Relaxed structures: ErFe2B2

Films of ErFe2B2 with (100) faces were cut to different thicknesses. Each has the bulk's composition, and bare surfaces. The in-plane lattice was held at the bulk's, and all atoms relaxed.

ErFe2B2 (I4/mmm), spin-polarized, relaxed in PBEsol:
{"group": "I4/mmm", "cell": {"a": 3.552, "c": 9.236}, "sites": [["B", "4e", 0, 0, 0.346], ["Er", "2a", 0, 0, 0], ["Fe", "4d", 0, 0.5, 0.25]]}

ErFe2B2 (I4/mmm), spin-polarized, relaxed in r2SCAN (doubtful):
{"group": "I4/mmm", "cell": {"a": 3.46, "c": 9.434}, "sites": [["B", "4e", 0, 0, 0.3885], ["Er", "2a", 0, 0, 0], ["Fe", "4d", 0, 0.5, 0.25]]}

The (100) surface of ErFe2B2 (I4/mmm), 3.6 Å film, spin-polarized, relaxed in PBEsol:
10
Lattice="9.2376 0 0 0 3.5513 0 0 0 14.7754" pbc="T T F"
Er 4.619 1.776 5.991
Fe 1.933 0 6.778
Fe 7.304 0 6.778
B 0.847 1.776 7.177
B 8.39 1.776 7.177
B 3.771 0 7.599
B 5.466 0 7.599
Fe 2.685 1.776 7.998
Fe 6.552 1.776 7.998
Er 0 0 8.784

The (100) surface of ErFe2B2 (I4/mmm), 7.1 Å film, spin-polarized, relaxed in PBEsol:
20
Lattice="9.2376 0 0 0 3.5513 0 0 0 18.3262" pbc="T T F"
B 1.763 1.776 6.635
Er 4.619 1.776 6.584
B 7.474 1.776 6.635
Fe 2.465 0 6.885
Fe 6.773 0 6.885
Er 0 0 7.936
B 3.739 0 8.512
B 5.499 0 8.512
Fe 2.454 1.776 8.48
Fe 6.783 1.776 8.48
Fe 2.164 0 9.846
Fe 7.073 0 9.846
B 0.88 1.776 9.814
B 8.358 1.776 9.814
Er 4.619 1.776 10.39
Fe 2.154 1.776 11.441
Fe 7.083 1.776 11.441
Er 0 0 11.743
B 2.856 0 11.691
B 6.382 0 11.691

The (100) surface of ErFe2B2 (I4/mmm), 7.1 Å film, spin-polarized, relaxed in r2SCAN:
20
Lattice="9.4372 0 0 0 3.4599 0 0 0 18.3262" pbc="T T F"
B 1.684 1.73 6.582
Er 4.719 1.73 6.579
B 7.754 1.73 6.582
Fe 2.513 0 6.803
Fe 6.924 0 6.803
Er 0 0 7.909
Fe 2.458 1.73 8.445
Fe 6.979 1.73 8.445
B 3.826 0 8.471
B 5.611 0 8.471
Fe 2.26 0 9.881
Fe 7.177 0 9.881
B 0.892 1.73 9.855
B 8.545 1.73 9.855
Er 4.719 1.73 10.417
Fe 2.205 1.73 11.523
Fe 7.232 1.73 11.523
Er 0 0 11.748
B 3.035 0 11.744
B 6.402 0 11.744
